Computed properties of BaAg2SiTe3Se (Cmm2)

BaAg2SiTe3Se was derived from BaAg2SiS3Se (Cm) by rearranging the S and Se atoms into a pattern of space group Cmm2, then replacing S by Te.

Method
HSE06: hybrid DFT (our DFT code), gave the structure
r2SCAN: meta-GGA DFT (our DFT code), relaxed for itself

Computing times, on virtual CPUs of a shared AMD EPYC server
Method | k-points | One run
HSE06 (our DFT code) | 4×4×3 | 4.1 min on 8 CPUs
r2SCAN (our DFT code) | 4×4×3 | 86 s on 2 CPUs
mBJ (VASP) | 4×4×3 | not given
TASK (GPAW) | 4×4×3 | not given
DD-RSH-CAM (VASP) | 2×2×2 | not given
One run is the wall time to compute the 16-atom cell from scratch, at fixed geometry with those k-points, plus any analysis of its bands, orbitals and charges, which differs between methods. One run of DD-RSH-CAM (VASP) leaves out the run for its permittivity.

Spin-orbit coupling is left out of the properties listed below, though the crystal holds Te.

Properties
Property | Method and value
Band gap (eV) | HSE06 gives 1.02, r2SCAN gives 0.56
Formation energy (eV/atom) | HSE06 gives −0.722, r2SCAN gives −0.698
Volume per atom (Å³) | HSE06 gives 31.07, r2SCAN gives 30.90
Harmonic-mean electron mass (m_e) | HSE06 gives 0.234, r2SCAN gives 0.234

Local-orbital WC in the program SIESTA disagrees on the band gap, giving 0.00 eV. PBEsol in our DFT code disagrees on the band gap, giving 0.00 eV.

Stability
At 0 K, PBEsol in our DFT code finds a vibration that is very soft or unstable.

Structure
The crystal is orthorhombic (Cmm2). Its primitive cell in extended XYZ format, in Å:
16
Lattice="0.0746 -5.1809 5.3814 0.0737 5.2498 5.3142 -8.9093 0 0.1236" pbc="T T T"
Si -1.921 0.018 2.79
Si -6.54 0.052 8.203
Te -3.364 0.031 4.847
Te -7.943 0.066 10.281
Te -5.099 2.084 8.169
Te -5.099 -1.98 8.196
Te -3.42 0.005 0.773
Te -8 0.039 6.164
Se -0.676 1.925 2.76
Se -0.675 -1.89 2.785
Ag -4.228 2.643 5.479
Ag -0.003 -2.573 5.454
Ag -4.228 -2.573 5.513
Ag -0.004 2.643 5.421
Ba -6.682 0.018 2.856
Ba -2.008 0.052 8.14